Crystal record: TbNiAu2Cu8 (P63/mmc)

The starting structure is that of Mg2PrCu9 (P63/mmc), with Pr replaced by Tb, the Cu on one of its sites replaced by Ni, and Mg replaced by Au.

Method
VASP relaxed the atoms and the lattice in PBE, with PBE PAW potentials (Ni_pv, Cu, Tb_3, Au), a 520 eV cutoff, Gaussian smearing of 0.1 eV and 6×6×2 k-points along the computed cell's own vectors. The spins are collinear and spin–orbit coupling is left out, so no moment has an orbital part. An atom's moment is the part within a sphere round it, so the atoms' moments needn't add up to the cell's.

Computing times, on virtual CPUs of a shared server
Method | k-points | Work | Runs | Total CPU time
PBE (VASP) | 6×6×2 | 1 cell of 24 atoms, relaxed | 3 | 3.9 h
A total includes any relaxation, mostly from another method's geometry, and further runs for band edges, spin states, other properties or references, whose cells and meshes can differ.

The 4f electrons of Tb are frozen in the core, as in Tb³⁺, so no computed moment includes theirs. By Hund's rules the free ion has 9 μB, from spin and orbit together, and a crystal's field can lower that. The PBE formation energy is against the pure elements, each relaxed by the same method, and has no fitted corrections. In a test on known compounds, such values lay typically 0.05 eV per atom from measured enthalpies, and over 0.18 in one case of ten. It doesn't show whether the crystal is stable against other compounds.

Results
Property | Method and value
Net spin moment of the 24-atom cell, without the 4f electrons of Tb | PBE gives 0.00 μB
Formation energy | PBE gives −0.152 eV/atom
Volume | PBE gives 14.25 Å³ per atom

In PBE the state given has no atom with a moment of 0.1 μB or more, and no gap or one of under 0.1 eV. Its spins started with sizes of 1.5 μB on Ni. The crystal was first relaxed from a start with parallel spins, and one other pattern of signs was then tried at that geometry. That ended with much the same moments as the first. An order that wasn't tried may lie lower. The relaxation kept the symmetry of the atoms and their starting spins. Any distortions of under 0.02 Å were then averaged out.

Structure
The crystal is hexagonal (P63/mmc). Its 24-atom cell in POSCAR format:
TbNiAu2Cu8
1.0
4.9605 0 0
-2.4802 4.2959 0
0 0 16.0531
Ni Cu Tb Au
2 16 2 4
Direct
0.6667 0.3333 0.75
0.3333 0.6667 0.25
0.8314 0.6628 0.8768
0.3372 0.1686 0.8768
0 0 0.25
0 0 0.75
0 0 0.5
0 0 0
0.3372 0.1686 0.6232
0.1686 0.3372 0.1232
0.1686 0.8314 0.1232
0.8314 0.1686 0.6232
0.8314 0.6628 0.6232
0.6628 0.8314 0.3768
0.1686 0.3372 0.3768
0.6628 0.8314 0.1232
0.1686 0.8314 0.3768
0.8314 0.1686 0.8768
0.3333 0.6667 0.75
0.6667 0.3333 0.25
0.3333 0.6667 0.9637
0.6667 0.3333 0.4637
0.3333 0.6667 0.5363
0.6667 0.3333 0.0363

Spin moments in μB, without the 4f electrons of Tb, in the same order of atoms:
PBE: 0.00 0.00 0.00 0.00 0.00 0.00 0.00 0.00 0.00 0.00 0.00 0.00 0.00 0.00 0.00 0.00 0.00 0.00 0.00 0.00 0.00 0.00 0.00 0.00